Relaxed structures: La4PAsSb2

In La4PAsSb2, every P atom was replaced by N or Bi. Each began in the structure of La4PAsSb2, and the atoms and the lattice relaxed within its symmetry.

La4PAsSb2 (P2/m), relaxed in N12 (VASP):
{"group": "P2/m", "cell": {"a": 7.598, "b": 4.383, "c": 7.696, "beta": 109.18}, "sites": [["As", "1f", 0, 0.5, 0.5], ["La", "2m", 0.2477, 0, 0.7319], ["La", "2n", 0.2607, 0.5, 0.2713], ["P", "1g", 0.5, 0, 0.5], ["Sb", "1a", 0, 0, 0], ["Sb", "1e", 0.5, 0.5, 0]]}

La4PAsSb2 (P2/m), relaxed in r2SCAN+D3(BJ)-ATM+SOC (our DFT code):
{"group": "P2/m", "cell": {"a": 7.715, "b": 4.454, "c": 7.776, "beta": 109.3}, "sites": [["As", "1f", 0, 0.5, 0.5], ["La", "2m", 0.247, 0, 0.7334], ["La", "2n", 0.2586, 0.5, 0.2682], ["P", "1g", 0.5, 0, 0.5], ["Sb", "1a", 0, 0, 0], ["Sb", "1e", 0.5, 0.5, 0]]}

La4PAsSb2 (P2/m), relaxed in LDA (CP2K):
{"group": "P2/m", "cell": {"a": 7.577, "b": 4.375, "c": 7.655, "beta": 109.27}, "sites": [["As", "1f", 0, 0.5, 0.5], ["La", "2m", 0.2468, 0, 0.7328], ["La", "2n", 0.2588, 0.5, 0.269], ["P", "1g", 0.5, 0, 0.5], ["Sb", "1a", 0, 0, 0], ["Sb", "1e", 0.5, 0.5, 0]]}

La4NAsSb2 (P2/m), unstable to distortion according to a learned potential, relaxed in PBEsol (our DFT code):
{"group": "P2/m", "cell": {"a": 7.395, "b": 4.181, "c": 7.6, "beta": 108.31}, "sites": [["As", "1f", 0, 0.5, 0.5], ["La", "2m", 0.2587, 0, 0.7209], ["La", "2n", 0.2839, 0.5, 0.2932], ["N", "1g", 0.5, 0, 0.5], ["Sb", "1a", 0, 0, 0], ["Sb", "1e", 0.5, 0.5, 0]]}

La4NAsSb2 (P2/m), unstable to distortion according to a learned potential, relaxed in HSE06 (our DFT code):
{"group": "P2/m", "cell": {"a": 7.394, "b": 4.378, "c": 7.606, "beta": 108.87}, "sites": [["As", "1f", 0, 0.5, 0.5], ["La", "2m", 0.2765, 0, 0.7069], ["La", "2n", 0.2621, 0.5, 0.2736], ["N", "1g", 0.5, 0, 0.5], ["Sb", "1a", 0, 0, 0], ["Sb", "1e", 0.5, 0.5, 0]]}

La4NAsSb2 (P2/m), unstable to distortion according to a learned potential, relaxed in HISS+SOC (our DFT code):
{"group": "P2/m", "cell": {"a": 7.398, "b": 4.386, "c": 7.604, "beta": 108.86}, "sites": [["As", "1f", 0, 0.5, 0.5], ["La", "2m", 0.2778, 0, 0.7059], ["La", "2n", 0.2608, 0.5, 0.2723], ["N", "1g", 0.5, 0, 0.5], ["Sb", "1a", 0, 0, 0], ["Sb", "1e", 0.5, 0.5, 0]]}

La4NAsSb2 (P2/m), unstable to distortion according to a learned potential, relaxed in LDA (CP2K):
{"group": "P2/m", "cell": {"a": 7.352, "b": 4.171, "c": 7.565, "beta": 108.4}, "sites": [["As", "1f", 0, 0.5, 0.5], ["La", "2m", 0.2582, 0, 0.7211], ["La", "2n", 0.2827, 0.5, 0.2924], ["N", "1g", 0.5, 0, 0.5], ["Sb", "1a", 0, 0, 0], ["Sb", "1e", 0.5, 0.5, 0]]}

La4BiAsSb2 (P2/m), relaxed in PBEsol (our DFT code):
{"group": "P2/m", "cell": {"a": 7.829, "b": 4.514, "c": 7.845, "beta": 109.39}, "sites": [["As", "1e", 0.5, 0.5, 0], ["Bi", "1g", 0.5, 0, 0.5], ["La", "2m", 0.2587, 0, 0.7617], ["La", "2n", 0.2523, 0.5, 0.2415], ["Sb", "1a", 0, 0, 0], ["Sb", "1f", 0, 0.5, 0.5]]}

La4BiAsSb2 (P2/m), relaxed in N12 (VASP):
{"group": "P2/m", "cell": {"a": 7.831, "b": 4.509, "c": 7.858, "beta": 109.33}, "sites": [["As", "1e", 0.5, 0.5, 0], ["Bi", "1g", 0.5, 0, 0.5], ["La", "2m", 0.2589, 0, 0.7629], ["La", "2n", 0.2513, 0.5, 0.2401], ["Sb", "1a", 0, 0, 0], ["Sb", "1f", 0, 0.5, 0.5]]}

La4BiAsSb2 (P2/m), relaxed in r2SCAN+D3(BJ)-ATM+SOC (our DFT code):
{"group": "P2/m", "cell": {"a": 7.914, "b": 4.565, "c": 7.93, "beta": 109.42}, "sites": [["As", "1e", 0.5, 0.5, 0], ["Bi", "1g", 0.5, 0, 0.5], ["La", "2m", 0.2585, 0, 0.7612], ["La", "2n", 0.2524, 0.5, 0.2419], ["Sb", "1a", 0, 0, 0], ["Sb", "1f", 0, 0.5, 0.5]]}

La4BiAsSb2 (P2/m), relaxed in HSE06 (our DFT code):
{"group": "P2/m", "cell": {"a": 7.921, "b": 4.573, "c": 7.934, "beta": 109.42}, "sites": [["As", "1e", 0.5, 0.5, 0], ["Bi", "1g", 0.5, 0, 0.5], ["La", "2m", 0.2582, 0, 0.7609], ["La", "2n", 0.2524, 0.5, 0.2421], ["Sb", "1a", 0, 0, 0], ["Sb", "1f", 0, 0.5, 0.5]]}

La4BiAsSb2 (P2/m), relaxed in HISS+SOC (our DFT code):
{"group": "P2/m", "cell": {"a": 7.925, "b": 4.572, "c": 7.939, "beta": 109.45}, "sites": [["As", "1e", 0.5, 0.5, 0], ["Bi", "1g", 0.5, 0, 0.5], ["La", "2m", 0.2582, 0, 0.7609], ["La", "2n", 0.2523, 0.5, 0.242], ["Sb", "1a", 0, 0, 0], ["Sb", "1f", 0, 0.5, 0.5]]}

La4BiAsSb2 (P2/m), relaxed in LDA (CP2K):
{"group": "P2/m", "cell": {"a": 7.782, "b": 4.487, "c": 7.798, "beta": 109.4}, "sites": [["As", "1e", 0.5, 0.5, 0], ["Bi", "1g", 0.5, 0, 0.5], ["La", "2m", 0.259, 0, 0.7618], ["La", "2n", 0.2525, 0.5, 0.2417], ["Sb", "1a", 0, 0, 0], ["Sb", "1f", 0, 0.5, 0.5]]}
